Relaxed structures: VNO2F6

In VNO2F6, every V atom was replaced by Nb or Ta. Each began in the structure of VNO2F6, and the atoms and the lattice relaxed within its symmetry.

VNO2F6 (C2/m), relaxed in rev-vdW-DF2 (VASP):
{"group": "C2/m", "cell": {"a": 8.801, "b": 5.842, "c": 4.926, "beta": 90.35}, "sites": [["F", "4i", 0.1258, 0, 0.7163], ["F", "8j", 0.112, 0.2201, 0.1625], ["N", "2d", 0, 0.5, 0.5], ["O", "4i", 0.1125, 0.5, 0.6157], ["V", "2a", 0, 0, 0]]}

VNO2F6 (C2/m), relaxed in BEEF-vdW (VASP):
{"group": "C2/m", "cell": {"a": 8.961, "b": 6.125, "c": 5.102, "beta": 90.95}, "sites": [["F", "4i", 0.1286, 0, 0.7321], ["F", "8j", 0.1087, 0.2115, 0.1654], ["N", "2d", 0, 0.5, 0.5], ["O", "4i", 0.1117, 0.5, 0.6094], ["V", "2a", 0, 0, 0]]}

NbNO2F6 (C2/m), relaxed in rev-vdW-DF2 (VASP):
{"group": "C2/m", "cell": {"a": 8.989, "b": 6.092, "c": 5.04, "beta": 92.18}, "sites": [["F", "4i", 0.1359, 0, 0.2992], ["F", "8j", 0.1116, 0.2263, 0.8318], ["N", "2d", 0, 0.5, 0.5], ["Nb", "2a", 0, 0, 0], ["O", "4i", 0.1085, 0.5, 0.3902]]}

NbNO2F6 (C2/m), relaxed in BEEF-vdW (VASP):
{"group": "C2/m", "cell": {"a": 9.108, "b": 6.42, "c": 5.198, "beta": 91.53}, "sites": [["F", "4i", 0.1419, 0, 0.278], ["F", "8j", 0.1068, 0.2152, 0.8251], ["N", "2d", 0, 0.5, 0.5], ["Nb", "2a", 0, 0, 0], ["O", "4i", 0.1077, 0.5, 0.3942]]}

TaNO2F6 (C2/m), relaxed in rev-vdW-DF2 (VASP):
{"group": "C2/m", "cell": {"a": 9.013, "b": 6.101, "c": 5.054, "beta": 92.44}, "sites": [["F", "4i", 0.1366, 0, 0.3006], ["F", "8j", 0.1115, 0.2268, 0.8321], ["N", "2d", 0, 0.5, 0.5], ["O", "4i", 0.1083, 0.5, 0.3917], ["Ta", "2a", 0, 0, 0]]}

TaNO2F6 (C2/m), relaxed in BEEF-vdW (VASP):
{"group": "C2/m", "cell": {"a": 9.12, "b": 6.443, "c": 5.207, "beta": 91.7}, "sites": [["F", "4i", 0.1433, 0, 0.2779], ["F", "8j", 0.1064, 0.2151, 0.8241], ["N", "2d", 0, 0.5, 0.5], ["O", "4i", 0.1076, 0.5, 0.395], ["Ta", "2a", 0, 0, 0]]}

NbNO2F6 (C2/m), held on the lattice of VNO2F6, relaxed in r2SCAN+D3(BJ) (VASP) (doubtful):
{"group": "C2/m", "cell": {"a": 8.699, "b": 5.748, "c": 4.866, "beta": 90.68}, "sites": [["F", "4i", 0.1249, 0, 0.6838], ["F", "8j", 0.1222, 0.2389, 0.1642], ["N", "2d", 0, 0.5, 0.5], ["Nb", "2a", 0, 0, 0], ["O", "4i", 0.111, 0.5, 0.6235]]}

NbNO2F6 (C2/m), held on the lattice of VNO2F6, relaxed in rev-vdW-DF2 (VASP):
{"group": "C2/m", "cell": {"a": 8.801, "b": 5.843, "c": 4.926, "beta": 90.35}, "sites": [["F", "4i", 0.1266, 0, 0.6882], ["F", "8j", 0.1203, 0.236, 0.165], ["N", "2d", 0, 0.5, 0.5], ["Nb", "2a", 0, 0, 0], ["O", "4i", 0.1107, 0.5, 0.621]]}

NbNO2F6 (C2/m), held on the lattice of VNO2F6, relaxed in BEEF-vdW (VASP):
{"group": "C2/m", "cell": {"a": 8.965, "b": 6.12, "c": 5.104, "beta": 90.99}, "sites": [["F", "4i", 0.1289, 0, 0.7054], ["F", "8j", 0.1168, 0.226, 0.1679], ["N", "2d", 0, 0.5, 0.5], ["Nb", "2a", 0, 0, 0], ["O", "4i", 0.1098, 0.5, 0.6149]]}
